Relaxed structures: Ag2Al

Films of Ag2Al with (100) faces were cut to different thicknesses. Each has the bulk's composition, and bare surfaces. Indices refer to the conventional cell of the ordered crystal (C2/c). On the hexagonal axes of the simpler crystal in which Al and Ag aren't told apart, (100) is of the type {11-22}. The in-plane lattice was held at the bulk's, and all atoms relaxed.

The (100) surface of Ag2Al (C2/c), 3.5 Å film, relaxed in r2SCAN:
6
Lattice="5.0161 0 0 0 5.4719 0 0 0 15.4081" pbc="T T F"
Ag 3.111 2.675 6.571
Ag 1.905 5.411 6.571
Al 0.486 1.856 7.704
Al 4.53 4.592 7.704
Ag 3.111 1.037 8.837
Ag 1.905 3.773 8.837

The (100) surface of Ag2Al (C2/c), 3.5 Å film, relaxed in PBEsol:
6
Lattice="4.9838 0 0 0 5.4656 0 0 0 15.4081" pbc="T T F"
Ag 3.085 2.659 6.583
Ag 1.899 5.392 6.583
Al 0.5 1.854 7.704
Al 4.484 4.587 7.704
Ag 3.085 1.049 8.825
Ag 1.899 3.782 8.825

The (100) surface of Ag2Al (C2/c), 7.1 Å film, relaxed in r2SCAN:
12
Lattice="5.0161 0 0 0 5.4719 0 0 0 18.9522" pbc="T T F"
Ag 2.911 2.546 6.726
Ag 2.106 5.282 6.726
Al 0.341 1.71 7.299
Al 4.675 4.446 7.299
Ag 3.436 0.748 8.996
Ag 1.58 3.484 8.996
Ag 0.928 0.716 9.956
Ag 4.088 3.452 9.956
Al 2.167 2.49 11.653
Al 2.849 5.226 11.653
Ag 4.614 1.654 12.226
Ag 0.402 4.39 12.226

The (100) surface of Ag2Al (C2/c), 7.1 Å film, relaxed in PBEsol:
12
Lattice="4.9838 0 0 0 5.4656 0 0 0 18.9522" pbc="T T F"
Ag 2.911 2.511 6.753
Ag 2.073 5.244 6.753
Al 0.372 1.709 7.358
Al 4.612 4.442 7.358
Ag 3.375 0.77 8.997
Ag 1.609 3.502 8.997
Ag 0.883 0.693 9.955
Ag 4.101 3.426 9.955
Al 2.12 2.487 11.594
Al 2.864 5.219 11.594
Ag 4.565 1.684 12.199
Ag 0.419 4.417 12.199

The (100) surface of Ag2Al (C2/c), 10.6 Å film, relaxed in r2SCAN:
18
Lattice="5.0161 0 0 0 5.4719 0 0 0 22.4962" pbc="T T F"
Ag 3.007 2.685 6.587
Ag 2.009 5.421 6.587
Al 0.416 1.872 7.511
Al 4.6 4.608 7.511
Ag 3.056 1.054 8.93
Ag 1.96 3.789 8.93
Ag 0.517 0.437 10.038
Ag 4.5 3.173 10.038
Al 2.052 2.344 11.248
Al 2.964 5.08 11.248
Ag 4.5 1.516 12.458
Ag 0.517 4.252 12.458
Ag 1.96 0.899 13.566
Ag 3.056 3.635 13.566
Al 4.6 0.08 14.985
Al 0.416 2.816 14.985
Ag 3.007 2.004 15.909
Ag 2.009 4.739 15.909

The (100) surface of Ag2Al (C2/c), 10.6 Å film, relaxed in PBEsol:
18
Lattice="4.9838 0 0 0 5.4656 0 0 0 22.4962" pbc="T T F"
Ag 2.995 2.678 6.651
Ag 1.989 5.411 6.651
Al 0.436 1.883 7.578
Al 4.548 4.616 7.578
Ag 3.011 1.084 8.969
Ag 1.972 3.816 8.969
Ag 0.493 0.417 10.051
Ag 4.49 3.15 10.051
Al 2.008 2.342 11.248
Al 2.976 5.074 11.248
Ag 4.49 1.533 12.445
Ag 0.493 4.266 12.445
Ag 1.972 0.867 13.527
Ag 3.011 3.599 13.527
Al 4.548 0.067 14.918
Al 0.436 2.8 14.918
Ag 2.995 2.005 15.845
Ag 1.989 4.737 15.845

The (100) surface of Ag2Al (C2/c), 14.2 Å film, relaxed in r2SCAN:
24
Lattice="5.0161 0 0 0 5.4719 0 0 0 26.0403" pbc="T T F"
Ag 3.008 2.697 6.578
Ag 2.008 5.433 6.578
Al 0.42 1.908 7.484
Al 4.596 4.644 7.484
Ag 3.05 1.067 8.921
Ag 1.966 3.803 8.921
Ag 0.508 0.453 10.002
Ag 4.508 3.188 10.002
Al 2.06 2.341 11.244
Al 2.956 5.077 11.244
Ag 4.527 1.563 12.427
Ag 0.489 4.299 12.427
Ag 2.019 0.877 13.613
Ag 2.997 3.613 13.613
Al 4.568 0.1 14.796
Al 0.448 2.836 14.796
Ag 3.016 1.988 16.038
Ag 2 4.724 16.038
Ag 0.542 1.373 17.12
Ag 4.474 4.109 17.12
Al 2.928 0.533 18.557
Al 2.088 3.269 18.557
Ag 4.516 2.479 19.463
Ag 0.5 5.215 19.463

The (100) surface of Ag2Al (C2/c), 14.2 Å film, relaxed in PBEsol:
24
Lattice="4.9838 0 0 0 5.4656 0 0 0 26.0403" pbc="T T F"
Ag 2.998 2.689 6.667
Ag 1.986 5.422 6.667
Al 0.442 1.916 7.573
Al 4.542 4.649 7.573
Ag 2.998 1.103 8.988
Ag 1.985 3.835 8.988
Ag 0.477 0.434 10.039
Ag 4.506 3.167 10.039
Al 2.018 2.336 11.27
Al 2.965 5.068 11.27
Ag 4.503 1.578 12.438
Ag 0.481 4.311 12.438
Ag 2.011 0.86 13.602
Ag 2.973 3.593 13.602
Al 4.51 0.102 14.77
Al 0.474 2.835 14.77
Ag 2.969 2.004 16.001
Ag 2.014 4.737 16.001
Ag 0.506 1.335 17.053
Ag 4.477 4.068 17.053
Al 2.934 0.521 18.467
Al 2.05 3.254 18.467
Ag 4.478 2.481 19.373
Ag 0.506 5.214 19.373
